Relaxed structures: Y4O3S3

In Y4O3S3, every Y atom was replaced by Sc or Bi. Each began in the structure of Y4O3S3, and the atoms and the lattice relaxed within its symmetry.

Y4O3S3 (P2/m), unstable to distortion according to a learned potential, relaxed in r2SCAN (our DFT code):
{"group": "P2/m", "cell": {"a": 6.583, "b": 3.634, "c": 7.943, "beta": 100.02}, "sites": [["O", "1f", 0, 0.5, 0.5], ["O", "2n", 0.3442, 0.5, 0.8338], ["S", "1a", 0, 0, 0], ["S", "2m", 0.357, 0, 0.3421], ["Y", "2m", 0.2182, 0, 0.6531], ["Y", "2n", 0.2997, 0.5, 0.1084]]}

Y4O3S3 (P2/m), unstable to distortion according to a learned potential, relaxed in PBEsol (VASP):
{"group": "P2/m", "cell": {"a": 6.486, "b": 3.601, "c": 7.875, "beta": 99.9}, "sites": [["O", "1f", 0, 0.5, 0.5], ["O", "2n", 0.3431, 0.5, 0.834], ["S", "1a", 0, 0, 0], ["S", "2m", 0.3572, 0, 0.3449], ["Y", "2m", 0.2155, 0, 0.6555], ["Y", "2n", 0.3001, 0.5, 0.1101]]}

Sc4O3S3 (P2/m), unstable to distortion according to a learned potential, relaxed in r2SCAN (our DFT code):
{"group": "P2/m", "cell": {"a": 6.333, "b": 3.348, "c": 7.619, "beta": 103.01}, "sites": [["O", "1f", 0, 0.5, 0.5], ["O", "2n", 0.3409, 0.5, 0.8319], ["S", "1a", 0, 0, 0], ["S", "2m", 0.3682, 0, 0.336], ["Sc", "2m", 0.2233, 0, 0.6481], ["Sc", "2n", 0.3043, 0.5, 0.0972]]}

Sc4O3S3 (P2/m), unstable to distortion according to a learned potential, relaxed in PBEsol (VASP):
{"group": "P2/m", "cell": {"a": 6.27, "b": 3.32, "c": 7.576, "beta": 103.14}, "sites": [["O", "1f", 0, 0.5, 0.5], ["O", "2n", 0.3405, 0.5, 0.8313], ["S", "1a", 0, 0, 0], ["S", "2m", 0.3674, 0, 0.339], ["Sc", "2m", 0.2219, 0, 0.6489], ["Sc", "2n", 0.305, 0.5, 0.0981]]}

Bi4O3S3 (P2/m), unstable to distortion according to a learned potential, relaxed in PBEsol (VASP):
{"group": "P2/m", "cell": {"a": 6.761, "b": 3.696, "c": 8.185, "beta": 98.93}, "sites": [["Bi", "2m", 0.2037, 0, 0.6566], ["Bi", "2n", 0.3025, 0.5, 0.1191], ["O", "1f", 0, 0.5, 0.5], ["O", "2n", 0.3457, 0.5, 0.8218], ["S", "1a", 0, 0, 0], ["S", "2m", 0.3502, 0, 0.3532]]}

Bi4O3S3 (P2/m), held on the lattice of Y4O3S3, relaxed in r2SCAN (our DFT code):
{"group": "P2/m", "cell": {"a": 6.583, "b": 3.634, "c": 7.943, "beta": 100.02}, "sites": [["Bi", "2m", 0.1466, 0, 0.6846], ["Bi", "2n", 0.3194, 0.5, 0.1449], ["O", "1f", 0, 0.5, 0.5], ["O", "2n", 0.3413, 0.5, 0.8221], ["S", "1a", 0, 0, 0], ["S", "2m", 0.3022, 0, 0.3784]]}

Bi4O3S3 (P2/m), held on the lattice of Y4O3S3, relaxed in PBEsol (VASP):
{"group": "P2/m", "cell": {"a": 6.486, "b": 3.601, "c": 7.875, "beta": 99.9}, "sites": [["Bi", "2m", 0.146, 0, 0.6853], ["Bi", "2n", 0.3164, 0.5, 0.1429], ["O", "1f", 0, 0.5, 0.5], ["O", "2n", 0.3384, 0.5, 0.8284], ["S", "1a", 0, 0, 0], ["S", "2m", 0.306, 0, 0.3815]]}
